Magnetic moments of Mo3Ni3C (Fd-3m)

The starting structure is Materials Project mp-569179.

VASP relaxed the atoms and the lattice in PBE, with PBE PAW potentials (C, Ni_pv, Mo_pv), a 520 eV cutoff, Gaussian smearing of 0.1 eV and 4×4×4 k-points along the computed cell's own vectors. The spins are collinear and spin–orbit coupling is left out, so no moment has an orbital part. An atom's moment is the part within a sphere round it, so the atoms' moments needn't add up to the cell's.

Computing times, on virtual CPUs of a shared Intel Xeon server
Method | k-points | Work | Runs | Total CPU time
PBE (VASP) | 4×4×4 | 1 cell of 28 atoms, relaxed | 4 | 3.7 h
A total includes any relaxation, mostly from another method's geometry, and further runs for band edges, spin states, other properties or references, whose cells and meshes can differ.

The PBE formation energy is against the pure elements, each relaxed by the same method, and has no fitted corrections. In a test on known compounds, such values lay typically 0.05 eV per atom from measured enthalpies, and over 0.18 in one case of ten. It doesn't show whether the crystal is stable against other compounds.

The crystal is cubic, Fd-3m (No. 227, origin choice 1), with a = 11.043 Å. These and the sites are of the conventional cell, and the computed one has 28 atoms.

Element | Site | Position | Spin moment in PBE (μB)
C | 16c | 0.1250, 0.1250, 0.1250 | 0.00
Ni | 32e | 0.0835, 0.0835, 0.4165 | 0.00
Ni | 16d | 0.1250, 0.1250, 0.6250 | 0.00
Mo | 48f | 0, 0, 0.2015 | 0.00

Property | Method and value
Net spin moment of the 28-atom cell | PBE gives 0.00 μB
Formation energy | PBE gives −0.074 eV/atom
Volume | PBE gives 12.02 Å³ per atom

In PBE the state given has no atom with a moment of 0.1 μB or more, and no gap or one of under 0.1 eV. Its spins started with sizes of 1.5 μB on Ni. The crystal was first relaxed from a start with parallel spins, and two other patterns of signs were then tried at that geometry. Both ended with much the same moments as the first. An order that wasn't tried may lie lower. The relaxation kept the symmetry of the atoms and their starting spins. Any distortions of under 0.02 Å were then averaged out.